Computed properties of La3Li3Bi2Sb2 (I-4)

This crystal was built from La3Cu3Bi4 (I-43d) by replacing Cu by Li, then replacing 50% of the Bi by Sb in an ordered pattern.

How was it computed?
We optimised the atoms and lattice with plane-wave PBEsol in VASP, keeping the symmetry. We then ran the hybrid HSE06 (VASP) on the result. For comparison we relaxed it with the machine-learned potential MACE-MPA-0.

Computing times, on virtual CPUs of a shared Intel Xeon server
Method | k-points | One run
PBEsol (VASP) | 3×3×3 | 6.3 min on 4 CPUs
r2SCAN (VASP) | 3×3×3 | 4.2 min on 12 CPUs
HSE06 (VASP) | 2×2×2 | 6.7 min on 16 CPUs
HSE12 (VASP) | 2×2×2 | 6.2 min on 16 CPUs
MACE-MPA-0 | n/a | under 1 s on 1 CPU
One run is the wall time to compute the 20-atom cell from scratch, at fixed geometry with those k-points, plus any analysis of its bands, orbitals and charges, which differs between methods.

Spin-orbit coupling is left out of the properties listed below, though the crystal holds Bi and Sb.

Where are the atoms?
{"space_group": "I-4 (No. 82)", "abc_angstrom": [9.987, 9.987, 9.986], "angles": [90, 90, 90], "sites": [["Li", "8g", 0.125, 0.2514, 0.3728], ["Li", "2d", 0.5, 0, 0.25], ["Li", "2a", 0, 0, 0], ["La", "8g", 0.2472, 0.1249, 0.1248], ["La", "2c", 0, 0.5, 0.25], ["La", "2b", 0, 0, 0.5], ["Bi", "8g", 0.5787, 0.1713, 0.0465], ["Sb", "8g", 0.1728, 0.0772, 0.7975]]}

What does the calculation predict?
Method | Band gap (eV) | Formation energy (eV/atom) | Volume per atom (Å³) | Bulk modulus (GPa)
PBEsol | 0.35 | −0.835 | 24.90 | n/a
HSE06 | 0.68 | n/a | n/a | n/a
MACE-MPA-0 | n/a | −0.798 | 26.39 | 40

In PBEsol the valence edge is mainly Bi p and Sb p; the conduction edge is mainly La d. SCAN+rVV10 in the program VASP has no result, as its relaxation didn't settle in 14 steps.

What is known of its stability?
At 0 K, MACE-MPA-0 finds no imaginary vibration at the zone centre.